Relaxed structures: Mo2As2P

In Mo2As2P, every Mo atom was replaced by Nb or Ta. Each began in the structure of Mo2As2P, and the atoms and the lattice relaxed within its symmetry.

Nb2As2P (Cm), relaxed in PBEsol:
{"group": "Cm", "cell": {"a": 18.809, "b": 3.38, "c": 5.885, "beta": 108.19}, "sites": [["As", "2a", 0.0006, 0, 0.334], ["As", "2a", 0.1818, 0, 0.5148], ["As", "2a", 0.1902, 0.5, 0.023], ["As", "2a", 0.3136, 0, 0.6487], ["Nb", "2a", 0.093, 0.5, 0.6065], ["Nb", "2a", 0.0931, 0, 0.0827], ["Nb", "2a", 0.4039, 0, 0.4052], ["Nb", "2a", 0.4064, 0.5, 0.9065], ["P", "2a", 0.3189, 0.5, 0.1518], ["P", "2a", 0.4985, 0, 0.8326]]}

Ta2As2P (Cm), relaxed in PBEsol:
{"group": "Cm", "cell": {"a": 18.691, "b": 3.396, "c": 5.912, "beta": 108.36}, "sites": [["As", "2a", 0.0009, 0, 0.3338], ["As", "2a", 0.1806, 0, 0.5122], ["As", "2a", 0.1901, 0.5, 0.0234], ["As", "2a", 0.3136, 0, 0.6491], ["P", "2a", 0.3202, 0.5, 0.1533], ["P", "2a", 0.4982, 0, 0.8329], ["Ta", "2a", 0.0928, 0.5, 0.6089], ["Ta", "2a", 0.0929, 0, 0.0796], ["Ta", "2a", 0.4042, 0, 0.407], ["Ta", "2a", 0.4066, 0.5, 0.9055]]}

Nb2As2P (Cm), held on the lattice of Mo2As2P, relaxed in r2SCAN:
{"group": "Cm", "cell": {"a": 18.125, "b": 3.385, "c": 5.868, "beta": 108.89}, "sites": [["As", "2a", 0.0011, 0, 0.6683], ["As", "2a", 0.1813, 0, 0.8491], ["As", "2a", 0.1909, 0.5, 0.3567], ["As", "2a", 0.3131, 0, 0.978], ["Nb", "2a", 0.0929, 0.5, 0.5771], ["Nb", "2a", 0.0934, 0, 0.1065], ["Nb", "2a", 0.4041, 0, 0.4024], ["Nb", "2a", 0.4061, 0.5, 0.9072], ["P", "2a", 0.3191, 0.5, 0.486], ["P", "2a", 0.498, 0, 0.1629]]}

Nb2As2P (Cm), held on the lattice of Mo2As2P, relaxed in PBEsol:
{"group": "Cm", "cell": {"a": 18.188, "b": 3.334, "c": 5.783, "beta": 108.52}, "sites": [["As", "2a", 0.0007, 0, 0.6675], ["As", "2a", 0.1821, 0, 0.8493], ["As", "2a", 0.1909, 0.5, 0.3569], ["As", "2a", 0.313, 0, 0.9778], ["Nb", "2a", 0.0929, 0.5, 0.5792], ["Nb", "2a", 0.0931, 0, 0.1042], ["Nb", "2a", 0.4042, 0, 0.4026], ["Nb", "2a", 0.4064, 0.5, 0.9071], ["P", "2a", 0.3185, 0.5, 0.4859], ["P", "2a", 0.4983, 0, 0.1637]]}
